Relaxed structures: Zr2InC

One point defect at a time was put into Zr2InC: C vacancy; In vacancy; B interstitial. The perfect cell has 32 atoms. Its lattice was held, and the atoms relaxed.

A neutral C vacancy in Zr2InC (P63/mmc), 32-atom cell, relaxed in r2SCAN:
{"group": "P-3m1", "cell": {"a": 6.725, "c": 15.04}, "sites": [["C", "1a", 0, 0, 0], ["C", "3e", 0, 0.5, 0], ["C", "3f", 0, 0.5, 0.5], ["In", "2d", "1/3", "2/3", 0.2488], ["In", "6i", 0.1661, 0.3322, 0.75], ["Zr", "2d", "1/3", "2/3", 0.583], ["Zr", "2d", "1/3", "2/3", 0.9176], ["Zr", "6i", 0.1666, 0.3331, 0.0823], ["Zr", "6i", 0.1733, 0.3465, 0.4159]]}

A neutral C vacancy in Zr2InC (P63/mmc), 32-atom cell, relaxed in PBEsol:
{"group": "P-3m1", "cell": {"a": 6.66, "c": 14.929}, "sites": [["C", "1a", 0, 0, 0], ["C", "3e", 0, 0.5, 0], ["C", "3f", 0, 0.5, 0.5], ["In", "2d", "1/3", "2/3", 0.2493], ["In", "6i", 0.166, 0.332, 0.7499], ["Zr", "2d", "1/3", "2/3", 0.5832], ["Zr", "2d", "1/3", "2/3", 0.9175], ["Zr", "6i", 0.1666, 0.3332, 0.0824], ["Zr", "6i", 0.1728, 0.3456, 0.4161]]}

A neutral B interstitial in Zr2InC (P63/mmc), 32-atom cell, relaxed in r2SCAN:
{"group": "P3m1", "cell": {"a": 6.725, "c": 15.04}, "sites": [["B", "1a", 0, 0, 0.1841], ["C", "1a", 0, 0, 0.4998], ["C", "1a", 0, 0, 0.9916], ["C", "3d", 0.0009, 0.5005, 0.5006], ["C", "3d", 0.5016, 0.0031, 0.9976], ["In", "1b", "1/3", "2/3", 0.2486], ["In", "1c", "2/3", "1/3", 0.7483], ["In", "3d", 0.1686, 0.3371, 0.7492], ["In", "3d", 0.3559, 0.178, 0.2537], ["Zr", "1b", "1/3", "2/3", 0.5824], ["Zr", "1b", "1/3", "2/3", 0.9179], ["Zr", "1c", "2/3", "1/3", 0.0781], ["Zr", "1c", "2/3", "1/3", 0.4188], ["Zr", "3d", 0.1647, 0.3294, 0.0823], ["Zr", "3d", 0.1668, 0.3336, 0.4178], ["Zr", "3d", 0.3323, 0.1662, 0.915], ["Zr", "3d", 0.3328, 0.1664, 0.5827]]}

A neutral B interstitial in Zr2InC (P63/mmc), 32-atom cell, relaxed in PBEsol:
{"group": "P3m1", "cell": {"a": 6.66, "c": 14.929}, "sites": [["B", "1a", 0, 0, 0.1828], ["C", "1a", 0, 0, 0.5], ["C", "1a", 0, 0, 0.9925], ["C", "3d", 0.0008, 0.5004, 0.5006], ["C", "3d", 0.5015, 0.0029, 0.9977], ["In", "1b", "1/3", "2/3", 0.2486], ["In", "1c", "2/3", "1/3", 0.7483], ["In", "3d", 0.1682, 0.3363, 0.7492], ["In", "3d", 0.3551, 0.1775, 0.254], ["Zr", "1b", "1/3", "2/3", 0.5825], ["Zr", "1b", "1/3", "2/3", 0.9176], ["Zr", "1c", "2/3", "1/3", 0.0784], ["Zr", "1c", "2/3", "1/3", 0.4185], ["Zr", "3d", 0.1652, 0.3305, 0.0821], ["Zr", "3d", 0.1667, 0.3334, 0.4177], ["Zr", "3d", 0.3327, 0.1663, 0.915], ["Zr", "3d", 0.3328, 0.1664, 0.5827]]}
